Relaxed structures: HfO2

The crystal structure of HfO2 at 8 GPa was changed from P42/nmc to Pbca, fluorite or Pca21. The composition was held, and the atoms and the lattice relaxed at 8 GPa within each structure's symmetry.

HfO2 (P42/nmc), at 8 GPa, relaxed in PBE:
{"group": "P4_2/nmc", "origin": 2, "cell": {"a": 3.567, "c": 5.154}, "sites": [["Hf", "2b", 0.25, 0.75, 0.75], ["O", "4d", 0.25, 0.25, 0.4525]]}

HfO2 (Pbca), at 8 GPa, relaxed in PBE:
{"group": "Pbca", "cell": {"a": 5.177, "b": 5.226, "c": 10.077}, "sites": [["Hf", "8c", 0.0408, 0.6613, 0.8615], ["O", "8c", 0.1554, 0.1794, 0.4632], ["O", "8c", 0.2466, 0.084, 0.2222]]}

HfO2 (Fm-3m), at 8 GPa, relaxed in PBE:
{"group": "Fm-3m", "cell": {"a": 5.046}, "sites": [["Hf", "4a", 0, 0, 0], ["O", "8c", 0.25, 0.25, 0.25]]}

HfO2 (Pca21), at 8 GPa, relaxed in PBE:
{"group": "Pca2_1", "cell": {"a": 5.227, "b": 5.014, "c": 5.035}, "sites": [["Hf", "4a", 0.0329, 0.2679, 0.2437], ["O", "4a", 0.1295, 0.0746, 0.8766], ["O", "4a", 0.2363, 0.5426, 0.4927]]}
